Relaxed structures: MnPd4Cu3

Superlattices of MnPd4Cu3 and MnNi4Cu3 were built with (001) interfaces. Each has n planes of Pd and then n of Ni, and n was varied. Each stands free: its atoms and lattice relaxed, so the two kinds of layer share one in-plane lattice. The two pure crystals are given unstrained, in the same structure.

MnPd4Cu3 (P4/mmm), spin-polarized, relaxed in LDA (Quantum ESPRESSO):
{"group": "P4/mmm", "cell": {"a": 4.177, "c": 5.877}, "sites": [["Cu", "1b", 0, 0, 0.5], ["Cu", "1c", 0.5, 0.5, 0], ["Cu", "1d", 0.5, 0.5, 0.5], ["Mn", "1a", 0, 0, 0], ["Pd", "4i", 0, 0.5, 0.2523]]}

MnNi2Pd2Cu3 (P4mm), 1 + 1 superlattice, spin-polarized, relaxed in LDA (Quantum ESPRESSO):
{"group": "P4mm", "cell": {"a": 3.725, "c": 6.706}, "sites": [["Cu", "1a", 0, 0, 0.4803], ["Cu", "1b", 0.5, 0.5, 0.0184], ["Cu", "1b", 0.5, 0.5, 0.4814], ["Mn", "1a", 0, 0, 0.0223], ["Ni", "2c", 0, 0.5, 0.2485], ["Pd", "2c", 0, 0.5, 0.7503]]}

MnNi4Cu3 (P4/mmm), spin-polarized, relaxed in LDA (Quantum ESPRESSO):
{"group": "P4/mmm", "cell": {"a": 3.508, "c": 6.789}, "sites": [["Cu", "1b", 0, 0, 0.5], ["Cu", "1c", 0.5, 0.5, 0], ["Cu", "1d", 0.5, 0.5, 0.5], ["Mn", "1a", 0, 0, 0], ["Ni", "4i", 0, 0.5, 0.2466]]}
